Orthorhombic BaSr2Zn4 from first principles

The starting structure is a calculated one from the Alexandria database (agm005970626).

r2SCAN: meta-GGA DFT (our DFT code), gave the structure
HSE06: hybrid DFT (our DFT code), at the r2SCAN geometry
PBEsol: plane-wave DFT (our DFT code), relaxed for itself
PET-OMat-S: machine-learned potential, relaxed for itself

Computing times, on virtual CPUs of a shared AMD EPYC server
Method | k-points | One run
r2SCAN (our DFT code) | 8×8×8 | 94 s on 1 CPU
r2SCAN (VASP) | 8×8×8 | not given
PBEsol (our DFT code) | 8×8×8 | 66 s on 1 CPU
r2SCAN+SOC (our DFT code) | 8×8×8 | 1.7 min on 2 CPUs
HSE06 (our DFT code) | 8×8×8 | 51 s on 12 CPUs
PET-OMat-S | n/a | under 1 s on 1 CPU
One run is the wall time to compute the 7-atom cell from scratch, at fixed geometry with those k-points, plus any analysis of its bands, orbitals and charges, which differs between methods.

HSE06 tends to make a metal's bands too wide and its moments too large, so a GGA is often nearer to measurement. The density of states is a broadened average over interpolated bands, and can be 20% or more from the value at the Fermi level itself.

Property | r2SCAN | HSE06 | PBEsol | PET-OMat-S
Formation energy (eV/atom) | −0.193 | n/a | −0.158 | −0.211
Volume per atom (Å³) | 30.07 | n/a | 28.61 | 30.93
Bulk modulus (GPa) | n/a | n/a | 29 | 25
Density of states at E_F (states/eV per atom) | 0.82 | 0.73 | 0.82 | n/a
Shear modulus (GPa) | n/a | n/a | 10 | 10
Debye temperature from elasticity (K) | n/a | n/a | 162 | 162
Highest phonon at Γ (cm⁻¹) | n/a | n/a | 150 | 138

It has no band gap in r2SCAN. It has none in HSE06 either.

At 0 K, PBEsol finds no imaginary vibration at the zone centre.

The crystal is orthorhombic (Immm). Its primitive cell in extended XYZ format, in Å:
7
Lattice="4.482 0 0 0 4.6057 0 2.241 2.3029 10.1973" pbc="T T T"
Zn 4.482 4.606 8.822
Zn 2.241 2.303 1.375
Zn 2.241 4.606 2.711
Zn 4.482 2.303 7.487
Sr 2.241 4.606 6.424
Sr 4.482 2.303 3.774
Ba 0 0 0